Computed properties of Hf3PtS8 (P2/m)

Hf3PtS8 was built from Hf3ZrS8 (P2/m; itself made from HfS2 by substitution) by replacing Zr by Pt.

How was it computed?
The geometry is from PBE+D3(BJ) (VASP, 450 eV cutoff) under symmetry constraints. Single-point runs followed with the hybrid HSE06@PBE (GPAW).

Computing times, on virtual CPUs of a shared server
Method | k-points | One run
PBE+D3(BJ) (VASP) | 3×7×3 | not given
GLLB-SC (GPAW) | 3×7×3 | 2.7 min on 2 CPUs
HSE06@PBE (GPAW) | 2×4×2 | 2.6 min on 4 CPUs
One run is the wall time to compute the 12-atom cell from scratch, at fixed geometry with those k-points, plus any analysis of its bands, orbitals and charges, which differs between methods.

Spin-orbit coupling is left out of the properties listed below, though the crystal holds Pt. The formation energy's elemental references include the S8 molecule.

Where are the atoms?
The crystal is monoclinic (P2/m). Its primitive cell in JSON:
{"lattice_angstrom": [[8.5389, 0.0, -0.0074], [0.0, 3.5873, 0.0], [-0.3612, 0.0, 8.1329]], "species": ["S", "S", "S", "S", "S", "S", "S", "S", "Pt", "Hf", "Hf", "Hf"], "fractional": [[0.295, 0.5, 0.4644], [0.448, 0.0, 0.8044], [0.0317, 0.0, 0.7168], [0.2184, 0.5, 0.0292], [0.7816, 0.5, 0.9708], [0.9683, 0.0, 0.2832], [0.552, 0.0, 0.1956], [0.705, 0.5, 0.5356], [0.5, 0.5, 0.0], [0.7372, 0.0, 0.7563], [0.2628, 0.0, 0.2437], [0.0, 0.5, 0.5]]}

What is known of its stability?
At 0 K, PBE+D3(BJ) finds no imaginary vibration at the zone centre.

What does the calculation predict?
Method | Band gap (eV) | Formation energy (eV/atom) | Volume per atom (Å³) | Bulk modulus (GPa)
PBE+D3(BJ) | 0.90 | −1.345 | 20.76 | 38
HSE06@PBE | 1.62 | n/a | n/a | n/a

In PBE+D3(BJ) the gap is indirect; the valence edge is mainly S p; the conduction edge is mainly Pt d, S p and Hf d.